Relaxed structures from a DFT study of Pt on Al's site in AlN (P63mc); neutral

They can include metastable forms, forms that only their symmetry keeps from distorting, and reference structures, such as a clean host or a free molecule. Many lattices were held, and may come from another functional.

A supercell with the defect (35 Al, 36 N and 1 Pt atoms, net moment 3 μB), relaxed in r2SCAN:
72
Lattice="9.3154 0 0 4.6577 8.0673 0 0 0 9.952" pbc="T T T"
Al 3.126 1.8 0.015
Al 6.189 1.8 0.015
Al 4.658 4.482 0.006
Al 7.746 4.497 0.015
Al 10.885 4.497 0.015
Al 6.215 7.15 0.015
Al 12.416 7.149 0.015
Al 9.315 7.171 0.002
Pt 9.316 1.795 0.055
N 3.102 1.789 1.911
N 6.208 1.789 1.911
N 4.655 4.48 1.903
N 7.762 4.48 1.911
N 10.864 4.48 1.911
N 6.209 7.17 1.911
N 9.313 7.169 1.902
N 12.417 7.17 1.911
N 9.313 1.791 2.157
Al 1.579 0.881 2.538
Al 4.657 0.893 2.495
Al 7.736 0.881 2.538
Al 3.105 3.585 2.497
Al 6.21 3.585 2.497
Al 9.315 3.616 2.538
Al 4.657 6.274 2.497
Al 7.766 6.276 2.495
Al 10.864 6.276 2.495
N 1.572 0.888 4.427
N 4.66 0.895 4.389
N 7.748 0.889 4.427
N 3.11 3.589 4.39
N 6.21 3.589 4.39
N 9.318 3.607 4.427
N 4.66 6.274 4.39
N 7.768 6.278 4.388
N 10.868 6.278 4.388
Al 3.117 1.797 4.985
Al 6.199 1.797 4.985
Al 9.315 1.793 4.963
Al 4.658 4.482 4.985
Al 7.753 4.49 4.985
Al 10.878 4.49 4.985
Al 6.212 7.159 4.985
Al 9.315 7.171 4.987
Al 12.419 7.159 4.985
N 3.115 1.799 6.87
N 6.196 1.8 6.87
N 9.313 1.791 6.874
N 4.655 4.48 6.883
N 7.746 4.486 6.87
N 10.879 4.486 6.87
N 6.206 7.154 6.87
N 9.313 7.169 6.887
N 12.42 7.154 6.87
Al 1.565 0.889 7.422
Al 7.75 0.889 7.423
Al 9.315 3.601 7.422
Al 4.657 0.899 7.476
Al 3.106 3.586 7.47
Al 6.209 3.586 7.47
Al 4.657 6.273 7.47
Al 7.76 6.273 7.477
Al 10.87 6.273 7.477
N 1.709 0.81 9.292
N 7.611 0.809 9.292
N 9.317 3.767 9.291
N 4.66 0.901 9.372
N 3.109 3.589 9.371
N 6.211 3.589 9.371
N 4.66 6.274 9.372
N 7.763 6.276 9.372
N 10.872 6.276 9.372

A supercell with the defect (95 Al, 96 N and 1 Pt atoms, net moment 3 μB), relaxed in r2SCAN:
192
Lattice="12.4205 0 0 6.2102 10.7565 0 0 0 14.928" pbc="T T T"
Al 3.136 1.8 0.017
Al 6.21 1.795 0.01
Al 9.283 1.8 0.017
Pt 12.419 1.791 0.048
Al 4.661 4.484 0.007
Al 7.76 4.484 0.007
Al 10.847 4.506 0.016
Al 13.995 4.505 0.016
Al 6.21 7.168 0.007
Al 9.314 7.17 0.009
Al 12.42 7.171 0.005
Al 15.527 7.169 0.01
Al 7.773 9.829 0.016
Al 17.068 9.829 0.016
Al 10.868 9.86 0.005
Al 13.973 9.86 0.005
N 3.107 1.791 1.914
N 6.21 1.794 1.909
N 9.313 1.791 1.914
N 4.656 4.481 1.908
N 7.764 4.481 1.908
N 10.868 4.484 1.913
N 13.973 4.484 1.914
N 6.21 7.173 1.908
N 9.314 7.17 1.909
N 12.42 7.17 1.907
N 15.527 7.17 1.909
N 7.765 9.859 1.913
N 10.867 9.86 1.907
N 13.973 9.86 1.907
N 17.075 9.858 1.914
N 12.42 1.792 2.151
Al 1.58 0.881 2.539
Al 4.662 0.895 2.5
Al 7.758 0.895 2.5
Al 10.841 0.881 2.54
Al 3.104 3.585 2.504
Al 6.21 3.586 2.497
Al 9.317 3.585 2.504
Al 12.42 3.617 2.539
Al 4.658 6.274 2.497
Al 7.762 6.274 2.497
Al 10.867 6.279 2.5
Al 13.974 6.279 2.5
Al 6.21 8.966 2.504
Al 9.319 8.961 2.5
Al 12.42 8.964 2.494
Al 15.522 8.961 2.5
N 1.569 0.887 4.43
N 4.661 0.897 4.397
N 7.761 0.897 4.397
N 10.852 0.887 4.431
N 3.105 3.586 4.402
N 6.211 3.586 4.395
N 9.316 3.586 4.402
N 12.421 3.605 4.43
N 4.658 6.275 4.395
N 7.763 6.275 4.395
N 10.867 6.277 4.397
N 13.974 6.277 4.397
N 6.211 8.965 4.402
N 9.317 8.962 4.397
N 12.421 8.964 4.393
N 15.525 8.962 4.397
Al 3.113 1.794 4.999
Al 6.21 1.794 4.986
Al 9.307 1.794 4.999
Al 12.42 1.793 4.978
Al 4.659 4.483 4.985
Al 7.761 4.483 4.985
Al 10.863 4.489 4.998
Al 13.978 4.489 4.998
Al 6.21 7.169 4.985
Al 9.315 7.171 4.985
Al 12.42 7.173 4.985
Al 15.526 7.171 4.985
Al 7.766 9.852 4.998
Al 10.869 9.859 4.985
Al 13.972 9.859 4.985
Al 17.075 9.852 4.998
N 3.109 1.794 6.892
N 6.21 1.794 6.882
N 9.31 1.794 6.892
N 12.42 1.792 6.883
N 4.66 4.483 6.881
N 7.76 4.483 6.881
N 10.864 4.485 6.892
N 13.976 4.485 6.892
N 6.21 7.168 6.881
N 9.314 7.17 6.882
N 12.42 7.172 6.882
N 15.526 7.17 6.882
N 7.763 9.855 6.892
N 10.869 9.859 6.882
N 13.971 9.859 6.882
N 17.077 9.855 6.892
Al 1.553 0.896 7.468
Al 4.661 0.895 7.473
Al 7.759 0.895 7.473
Al 10.868 0.896 7.468
Al 3.11 3.588 7.472
Al 6.21 3.586 7.473
Al 9.311 3.588 7.472
Al 12.42 3.586 7.468
Al 4.658 6.275 7.473
Al 7.762 6.275 7.473
Al 10.868 6.279 7.473
Al 13.973 6.279 7.473
Al 6.21 8.959 7.472
Al 9.319 8.962 7.473
Al 12.42 8.964 7.474
Al 15.522 8.962 7.473
N 1.555 0.896 9.368
N 4.662 0.894 9.368
N 7.759 0.894 9.368
N 10.867 0.896 9.368
N 3.111 3.589 9.364
N 6.211 3.586 9.37
N 9.311 3.589 9.364
N 12.421 3.588 9.368
N 4.658 6.275 9.37
N 7.763 6.275 9.37
N 10.869 6.28 9.368
N 13.973 6.28 9.368
N 6.211 8.959 9.364
N 9.32 8.962 9.368
N 12.421 8.964 9.372
N 15.521 8.962 9.368
Al 3.111 1.796 9.946
Al 9.309 1.796 9.946
Al 12.42 1.793 9.946
Al 10.862 4.486 9.946
Al 13.979 4.486 9.946
Al 7.763 9.853 9.946
Al 17.077 9.853 9.946
Al 6.21 1.793 9.96
Al 4.659 4.483 9.96
Al 7.761 4.483 9.96
Al 6.21 7.169 9.96
Al 9.315 7.171 9.96
Al 12.42 7.172 9.961
Al 15.526 7.171 9.96
Al 10.869 9.86 9.962
Al 13.972 9.86 9.962
N 3.115 1.799 11.837
N 9.304 1.799 11.837
N 10.857 4.487 11.837
N 13.984 4.487 11.837
N 7.762 9.847 11.837
N 17.078 9.847 11.837
N 6.21 1.794 11.856
N 12.42 1.792 11.853
N 4.659 4.483 11.859
N 7.76 4.483 11.859
N 6.21 7.168 11.858
N 9.314 7.17 11.856
N 12.42 7.17 11.86
N 15.526 7.17 11.856
N 10.867 9.86 11.86
N 13.973 9.86 11.86
Al 1.568 0.887 12.402
Al 4.659 0.899 12.446
Al 7.761 0.899 12.446
Al 10.852 0.887 12.401
Al 3.106 3.586 12.44
Al 6.21 3.586 12.447
Al 9.315 3.586 12.44
Al 12.421 3.603 12.402
Al 4.658 6.275 12.447
Al 7.763 6.275 12.447
Al 10.866 6.274 12.447
Al 13.975 6.274 12.446
Al 6.21 8.963 12.44
Al 9.314 8.962 12.447
Al 15.527 8.962 12.446
Al 12.42 8.964 12.45
N 1.716 0.803 14.271
N 10.704 0.802 14.271
N 4.675 0.897 14.346
N 7.746 0.897 14.345
N 3.109 3.588 14.344
N 6.211 3.588 14.348
N 9.313 3.588 14.344
N 12.421 3.773 14.271
N 4.66 6.275 14.348
N 7.762 6.275 14.348
N 10.859 6.289 14.346
N 13.982 6.289 14.346
N 9.323 8.949 14.346
N 15.518 8.948 14.346
N 6.211 8.961 14.344
N 12.421 8.964 14.348

A supercell with the defect (35 Al, 36 N and 1 Pt atoms, net moment 3 μB), relaxed in HSE06 with r2SCAN's correction to the forces for the k-mesh:
72
Lattice="9.3133 0 0 4.6567 8.0656 0 0 0 9.9491" pbc="T T T"
Al 3.126 1.799 0.015
Al 6.187 1.799 0.015
Pt 9.314 1.793 0.042
Al 4.657 4.481 0.006
Al 7.745 4.497 0.015
Al 10.882 4.497 0.015
Al 6.214 7.148 0.015
Al 12.413 7.148 0.015
Al 9.314 7.17 0.002
N 3.101 1.789 1.911
N 6.207 1.789 1.911
N 4.654 4.479 1.903
N 7.76 4.479 1.911
N 10.862 4.479 1.911
N 6.207 7.168 1.911
N 9.311 7.167 1.902
N 12.414 7.168 1.911
N 9.311 1.79 2.137
Al 1.576 0.882 2.536
Al 4.656 0.892 2.495
Al 7.736 0.882 2.536
Al 3.104 3.584 2.496
Al 6.209 3.584 2.496
Al 9.313 3.613 2.536
Al 4.656 6.273 2.496
Al 7.764 6.275 2.495
Al 10.862 6.275 2.494
N 1.571 0.889 4.426
N 4.659 0.895 4.388
N 7.748 0.889 4.426
N 3.109 3.588 4.389
N 6.209 3.588 4.389
N 9.316 3.605 4.425
N 4.659 6.273 4.389
N 7.766 6.277 4.388
N 10.865 6.277 4.388
Al 3.116 1.797 4.984
Al 6.198 1.797 4.984
Al 9.313 1.793 4.964
Al 4.657 4.481 4.983
Al 7.752 4.489 4.984
Al 10.875 4.489 4.984
Al 6.211 7.158 4.984
Al 9.313 7.17 4.985
Al 12.416 7.158 4.984
N 3.114 1.799 6.869
N 6.195 1.799 6.869
N 9.311 1.79 6.874
N 4.654 4.479 6.881
N 7.745 4.485 6.869
N 10.876 4.485 6.869
N 6.205 7.153 6.869
N 9.311 7.167 6.885
N 12.417 7.153 6.869
Al 1.566 0.888 7.422
Al 7.747 0.888 7.422
Al 9.313 3.601 7.422
Al 4.656 0.899 7.474
Al 3.105 3.585 7.468
Al 6.207 3.585 7.468
Al 4.656 6.271 7.468
Al 7.758 6.272 7.474
Al 10.868 6.272 7.474
N 1.702 0.813 9.294
N 7.617 0.814 9.294
N 9.315 3.757 9.294
N 4.659 0.9 9.37
N 3.108 3.588 9.369
N 6.209 3.588 9.369
N 4.659 6.273 9.369
N 7.762 6.275 9.37
N 10.87 6.275 9.37

A supercell with the defect (35 Al, 36 N and 1 Pt atoms, net moment 3 μB), relaxed in PBEsol with r2SCAN's correction to the forces for the k-mesh:
72
Lattice="9.3391 0 0 4.6695 8.0879 0 0 0 9.9644" pbc="T T T"
Al 3.131 1.807 0.015
Al 6.209 1.807 0.015
Al 4.67 4.494 0.005
Al 7.766 4.505 0.015
Al 10.913 4.504 0.015
Al 6.227 7.17 0.015
Al 9.339 7.19 0.002
Al 12.452 7.17 0.016
Pt 9.34 1.801 0.062
N 3.111 1.794 1.915
N 6.223 1.794 1.915
N 4.667 4.491 1.907
N 7.78 4.492 1.915
N 10.892 4.491 1.915
N 6.224 7.187 1.915
N 9.336 7.187 1.906
N 12.448 7.187 1.915
N 9.336 1.794 2.152
Al 1.583 0.882 2.536
Al 4.669 0.894 2.497
Al 7.754 0.882 2.536
Al 3.113 3.594 2.5
Al 6.226 3.594 2.5
Al 9.339 3.626 2.536
Al 4.669 6.29 2.5
Al 7.785 6.292 2.497
Al 10.892 6.292 2.497
N 1.576 0.891 4.431
N 4.672 0.898 4.395
N 7.768 0.891 4.431
N 3.118 3.598 4.396
N 6.226 3.598 4.397
N 9.342 3.617 4.431
N 4.672 6.29 4.397
N 7.788 6.295 4.395
N 10.895 6.295 4.395
Al 3.125 1.802 4.99
Al 6.215 1.802 4.99
Al 9.339 1.797 4.962
Al 4.67 4.493 4.991
Al 7.773 4.501 4.99
Al 10.905 4.501 4.99
Al 6.228 7.177 4.99
Al 9.339 7.19 4.993
Al 12.45 7.177 4.99
N 3.121 1.803 6.881
N 6.212 1.803 6.881
N 9.336 1.795 6.875
N 4.667 4.491 6.892
N 7.766 4.497 6.881
N 10.906 4.496 6.881
N 6.221 7.173 6.881
N 9.336 7.187 6.897
N 12.451 7.173 6.881
Al 1.565 0.893 7.431
Al 7.773 0.893 7.431
Al 9.339 3.605 7.43
Al 4.669 0.901 7.486
Al 3.114 3.595 7.478
Al 6.224 3.595 7.478
Al 4.669 6.288 7.479
Al 7.78 6.289 7.486
Al 10.897 6.289 7.486
N 1.7 0.82 9.308
N 7.645 0.82 9.308
N 9.342 3.762 9.307
N 4.672 0.904 9.386
N 3.119 3.599 9.383
N 6.226 3.599 9.383
N 4.672 6.289 9.383
N 7.783 6.292 9.386
N 10.901 6.292 9.386
